Relaxed structures: PdTa2S2Se4

Sheets with different numbers of layers were taken from layered PdTa2S2Se4, stacked as in the bulk. Each sheet stands free in vacuum, and its atoms and in-plane lattice relaxed.

A sheet of PdTa2S2Se4 (Cm), 1 layer, relaxed in PBE+D3(BJ) (VASP):
9
Lattice="9.4518 -0.0093 0 -0.5797 3.2686 0 0 0 16.7025" pbc="T T F"
Se 1.441 0.256 6.472
Se 4.474 0.793 6.957
Se 6.917 2.912 6.974
Ta 2.446 2.12 7.987
Pd 8.857 3.257 8.437
Ta 6.43 1.14 8.847
S 4.46 2.477 9.593
Se 1.982 0.352 9.855
S 7.353 2.99 10.223

A sheet of PdTa2S2Se4 (Cm), 2 layers, relaxed in PBE+D3(BJ) (VASP):
18
Lattice="9.463 -0.005 0 -0.5789 3.264 0 0 0 22.6451" pbc="T T F"
Se 1.43 0.254 6.464
Se 4.475 0.794 6.934
Se 6.925 2.912 6.959
Ta 2.448 2.118 7.968
Pd 8.862 3.255 8.431
Ta 6.424 1.139 8.824
S 4.457 2.474 9.584
Se 1.987 0.352 9.829
S 7.343 2.986 10.198
Se 0.019 1.687 12.448
Se 6.059 1.075 12.926
Se 3.037 2.222 12.915
Ta 1.595 0.283 13.961
Pd 8.004 1.42 14.385
Ta 4.995 2.569 14.8
S 3.608 0.64 15.552
Se 0.532 1.778 15.821
S 6.504 1.154 16.172
